InSbSeTe2 (C2/m)

This crystal was derived from BiSbSeTe2 (C2/m; itself made from Sb2SeTe2 by substitution) by rearranging the Sb and Bi atoms into a pattern of space group C2/m, then replacing Bi by In.

How was it computed?
We optimised the atoms and lattice with plane-wave PBE+D3(BJ) in VASP, keeping the symmetry.

Computing times, on virtual CPUs of a shared server
Method | k-points | One run
PBE+D3(BJ) (VASP) | 7×4×7 | 4.2 min on 2 CPUs
One run is the wall time to compute the 10-atom cell from scratch, at fixed geometry with those k-points, plus any analysis of its bands, orbitals and charges, which differs between methods.

The density of states is a broadened average over interpolated bands, and can be 20% or more from the value at the Fermi level itself.

What does the calculation predict?
Method | Formation energy (eV/atom) | Volume per atom (Å³) | Density of states at E_F (states/eV per atom)
PBE+D3(BJ) | −0.246 | 29.00 | 0.27

It has no band gap in PBE+D3(BJ).

Where are the atoms?
The crystal is monoclinic (C2/m). Its primitive cell in JSON:
{"lattice_angstrom": [[0.0003, 4.1608, -0.0022], [-0.85, 0.0039, 7.1677], [9.7351, -2.0811, -0.0808]], "species": ["Se", "Se", "Sb", "Sb", "In", "In", "Te", "Te", "Te", "Te"], "fractional": [[0.749, 0.2444, 0.498], [0.249, 0.7444, 0.498], [0.1565, 0.0498, 0.3129], [0.3416, 0.439, 0.6831], [0.8398, 0.9427, 0.6796], [0.6582, 0.5462, 0.3164], [0.4257, 0.1351, 0.8515], [0.0723, 0.3538, 0.1445], [0.9289, 0.64, 0.8578], [0.5691, 0.8489, 0.1382]]}